Relaxed structures: Mg3H4O5

A uniaxial stress strained Mg3H4O5 along [1-100]. Positive strain is tensile. The atoms and the rest of the lattice relaxed, so that the only stress is the imposed one.

Mg3H4O5 (P-3m1), +0.8% uniaxial strain along [1-100], relaxed in PBE+D3(BJ) (VASP):
{"group": "C2/m", "cell": {"a": 5.395, "b": 3.083, "c": 11.872, "beta": 90.16}, "sites": [["H", "4i", 0.1643, 0.5, 0.83], ["H", "4i", 0.1671, 0.5, 0.2279], ["Mg", "2a", 0, 0, 0], ["Mg", "4i", 0.166, 0.5, 0.6021], ["O", "2c", 0, 0, 0.5], ["O", "4i", 0.1659, 0.5, 0.3096], ["O", "4i", 0.1669, 0.5, 0.9115]]}

Mg3H4O5 (P-3m1), +1.6% uniaxial strain along [1-100], relaxed in PBE+D3(BJ) (VASP):
{"group": "C2/m", "cell": {"a": 5.438, "b": 3.076, "c": 11.864, "beta": 90.32}, "sites": [["H", "4i", 0.1622, 0.5, 0.83], ["H", "4i", 0.1675, 0.5, 0.2279], ["Mg", "2a", 0, 0, 0], ["Mg", "4i", 0.165, 0.5, 0.6021], ["O", "2c", 0, 0, 0.5], ["O", "4i", 0.1654, 0.5, 0.3097], ["O", "4i", 0.1671, 0.5, 0.9117]]}

Mg3H4O5 (P-3m1), +2.4% uniaxial strain along [1-100], relaxed in PBE+D3(BJ) (VASP):
{"group": "C2/m", "cell": {"a": 5.481, "b": 3.069, "c": 11.856, "beta": 90.48}, "sites": [["H", "4i", 0.1603, 0.5, 0.8301], ["H", "4i", 0.1679, 0.5, 0.228], ["Mg", "2a", 0, 0, 0], ["Mg", "4i", 0.1638, 0.5, 0.6021], ["O", "2c", 0, 0, 0.5], ["O", "4i", 0.1653, 0.5, 0.3099], ["O", "4i", 0.1671, 0.5, 0.9118]]}

Mg3H4O5 (P-3m1), +2.4% uniaxial strain along [1-100], other dimensions held, relaxed in PBE+D3(BJ) (VASP):
{"group": "C2/m", "cell": {"a": 5.481, "b": 3.09, "c": 11.88, "beta": 90.0}, "sites": [["H", "4i", 0.1635, 0.5, 0.8306], ["H", "4i", 0.1688, 0.5, 0.2287], ["Mg", "2a", 0, 0, 0], ["Mg", "4i", 0.1632, 0.5, 0.6019], ["O", "2c", 0, 0, 0.5], ["O", "4i", 0.168, 0.5, 0.3105], ["O", "4i", 0.168, 0.5, 0.9121]]}
